Computed properties of ZrV2Se4Te2 (P3m1)

ZrV2Se4Te2 was derived from ZrPt2Se4Te2 (P3m1; itself made from PtSe2 by substitution) by replacing Pt by V.

Method
The geometry is from r2SCAN+rVV10 (VASP, 500 eV cutoff) under symmetry constraints. Values from rev-vdW-DF2 (VASP) follow a separate relaxation.

Computing times, on virtual CPUs of a shared Intel Xeon server
Method | k-points | One run
r2SCAN+rVV10 (VASP) | 10×10×2 | not given
rev-vdW-DF2 (VASP) | 10×10×2 | not given
PBEsol+DMFT (w2dynamics) | 10×10×2 | 9.3 min on 8 CPUs
One run is the wall time to compute the 9-atom cell from scratch, at fixed geometry with those k-points, plus any analysis of its bands, orbitals and charges, which differs between methods. DMFT's k-points and times are for primitive cells, which can have fewer atoms, and one run covers its bands and all the iterations of its loop.

r2SCAN+rVV10 tends to overstate a metal's moments. The density of states is a broadened average over interpolated bands, and can be 20% or more from the value at the Fermi level itself. The spins were started parallel, and another order may lie lower.

Structure
The crystal is trigonal (P3m1). Its primitive cell in fractional coordinates:
a, b, c = 3.634, 3.634, 18.842 Å; α, β, γ = 90°, 90°, 120°
Se 0.3333 0.6667 0.0884
Se 0.6667 0.3333 0.5813
Se 0.3333 0.6667 0.425
Se 0.3333 0.6667 0.7343
Zr 0 0 0.0032
Te 0.6667 0.3333 0.2585
Te 0.6667 0.3333 0.8979
V 0 0 0.3534
V 0 0 0.6579

Properties
Formation energy (eV/atom): r2SCAN+rVV10 gives −0.885, rev-vdW-DF2 gives −0.733
Spin moment per atom (μB): r2SCAN+rVV10 gives 0.25, rev-vdW-DF2 gives 0.24
Volume per atom (Å³): r2SCAN+rVV10 gives 23.94, rev-vdW-DF2 gives 23.09
Density of states at E_F (states/eV per atom): r2SCAN+rVV10 gives 0.57, rev-vdW-DF2 gives 0.62

It has no band gap in r2SCAN+rVV10, and the states at the Fermi level are mainly V d. The hybrid HSE06 in the program VASP has no result, as it failed a test of convergence. Dynamical mean-field theory (PBEsol+DMFT in w2dynamics; U = 4.9 eV and J = 0.64 eV on V d; a static U of 3 eV on Se p and 2 eV on Te p) describes the paramagnet at 600 K. Such results depend on U and J, and some true Mott insulators stay metals. The paramagnet is a metal whose quasiparticles are damped, so its mass enhancement is rough. It has a mass enhancement of 2.0 and unscreened d moments of up to 1.2 μB.